Crystal record: Na5NiO4 (Pmn21)

The starting structure is that of Na5MnO4 (Pmn21), with Mn replaced by Ni.

VASP relaxed the atoms and the lattice in PBE+U, with PBE PAW potentials (O, Na_pv, Ni_pv), a 520 eV cutoff, Gaussian smearing of 0.05 eV, U = 6.2 eV on Ni d and 3×4×4 k-points along the computed cell's own vectors. r2SCAN was run once at that geometry, with no U, from the same starting spins. The spins are collinear and spin–orbit coupling is left out, so no moment has an orbital part. An atom's moment is the part within a sphere round it, so the atoms' moments needn't add up to the cell's. In a test, such moments on V to Ni lay typically 0.2 to 0.4 μB from measured ordered moments. In a test, a search of spin orders like the one below ended with antiparallel spins for three in four known antiferromagnets, and with parallel ones for seven in eight ferromagnets.

Computing times, on virtual CPUs of a shared Intel Xeon server
Method | k-points | Work | Runs | Total CPU time
PBE+U (VASP) | 3×4×4 | 1 cell of 20 atoms, relaxed | 38 | 7.9 h
r2SCAN (VASP) | 3×4×4 | 1 cell of 20 atoms, fixed geometry | 1 | 33 min
A total includes any relaxation, mostly from another method's geometry, and further runs for band edges, spin states, other properties or references, whose cells and meshes can differ.

The PBE+U formation energy is against the pure elements, each relaxed by the same method but with no U on Ni. It includes the fitted corrections of Wang et al. (2021) that the Materials Project uses: −0.687 eV for each O and −2.541 eV for each Ni. In a test on known compounds, such values lay typically 0.05 eV per atom from measured enthalpies, and over 0.18 in one case of ten. It doesn't show whether the crystal is stable against other compounds.

The crystal is orthorhombic (Pmn21). Its 20-atom cell in JSON:
{"lattice_angstrom": [[7.5179, 0.0, 0.0], [0.0, 6.2946, 0.0], [0.0, 0.0, 5.9915]], "species": ["O", "O", "O", "O", "O", "O", "O", "O", "Na", "Na", "Na", "Na", "Na", "Na", "Na", "Na", "Na", "Na", "Ni", "Ni"], "fractional": [[0.5, 0.8837, 0.619], [0.0, 0.1163, 0.119], [0.5, 0.1604, 0.2016], [0.0, 0.8396, 0.7016], [0.7176, 0.2859, 0.6073], [0.7824, 0.7141, 0.1073], [0.2176, 0.7141, 0.1073], [0.2824, 0.2859, 0.6073], [0.5, 0.759, 0.2431], [0.0, 0.241, 0.7431], [0.7167, 0.6237, 0.7367], [0.2167, 0.3763, 0.2367], [0.2833, 0.6237, 0.7367], [0.7833, 0.3763, 0.2367], [0.1886, 0.9511, 0.4144], [0.8114, 0.9511, 0.4144], [0.6886, 0.0489, 0.9144], [0.3114, 0.0489, 0.9144], [0.5, 0.1751, 0.5121], [0.0, 0.8249, 0.0121]]}

Spin moments in μB, in the same order of atoms:
PBE+U: 0.16 −0.16 0.21 −0.21 0.18 −0.18 −0.18 0.18 −0.01 0.01 0.00 0.00 0.00 0.00 0.00 0.00 0.00 0.00 2.02 −2.02
r2SCAN: 0.19 −0.19 0.24 −0.24 0.22 −0.22 −0.22 0.22 −0.01 0.01 0.00 0.00 0.00 0.00 0.00 0.00 0.00 0.00 1.87 −1.87

Net spin moment of the 20-atom cell: PBE+U gives 0.00 μB, r2SCAN gives 0.00 μB
Formation energy: PBE+U gives −1.434 eV/atom
Volume: PBE+U gives 14.18 Å³ per atom

In PBE+U the state given has antiparallel spins that cancel, and a gap at the computed k-points. Its spins started with sizes of 1 μB on Ni. The crystal was first relaxed from a start with parallel spins, and one other pattern of signs was then tried at that geometry. That lay 4 meV per atom of Ni below the first state, so it was relaxed in its turn and is the one given. The first had parallel spins, with a net moment of 6.00 μB for this cell. So small a difference leaves the true order open. The relaxation kept the symmetry of the atoms and their starting spins. Any distortions of under 0.02 Å were then averaged out.